Relaxed structures: Na2VMoO4

Biaxial strain was applied to Na2VMoO4 in the (010) plane. Positive strain is tensile. Indices refer to the conventional cell of the ordered crystal (C2/m). On the hexagonal axes of the simpler crystal in which V and Mo aren't told apart, (010) is of the type {11-20}. The atoms and the rest of the lattice relaxed, so that the only stress is the imposed one.

Na2VMoO4 (C2/m), +1.5% biaxial strain in the (010) plane, spin-polarized, relaxed in PBEsol (VASP) (doubtful):
{"group": "C2/m", "cell": {"a": 11.617, "b": 2.853, "c": 5.046, "beta": 98.08}, "sites": [["Mo", "2d", 0, 0.5, 0.5], ["Na", "4i", 0.2483, 0, 0.7522], ["O", "4i", 0.1044, 0.5, 0.8746], ["O", "4i", 0.1117, 0, 0.3622], ["V", "2a", 0, 0, 0]]}

Na2VMoO4 (C2/m), +3% biaxial strain in the (010) plane, spin-polarized, relaxed in PBEsol (VASP) (doubtful):
{"group": "C2/m", "cell": {"a": 11.788, "b": 2.834, "c": 5.121, "beta": 98.08}, "sites": [["Mo", "2d", 0, 0.5, 0.5], ["Na", "4i", 0.2484, 0, 0.7518], ["O", "4i", 0.103, 0.5, 0.8716], ["O", "4i", 0.1105, 0, 0.3603], ["V", "2a", 0, 0, 0]]}

Na2VMoO4 (C2/m), +3% biaxial strain in the (010) plane, other dimensions held, spin-polarized, relaxed in PBEsol (VASP) (doubtful):
{"group": "C2/m", "cell": {"a": 11.788, "b": 2.875, "c": 5.121, "beta": 98.08}, "sites": [["Mo", "2d", 0, 0.5, 0.5], ["Na", "4i", 0.2487, 0, 0.7519], ["O", "4i", 0.1024, 0.5, 0.8726], ["O", "4i", 0.1097, 0, 0.3618], ["V", "2a", 0, 0, 0]]}
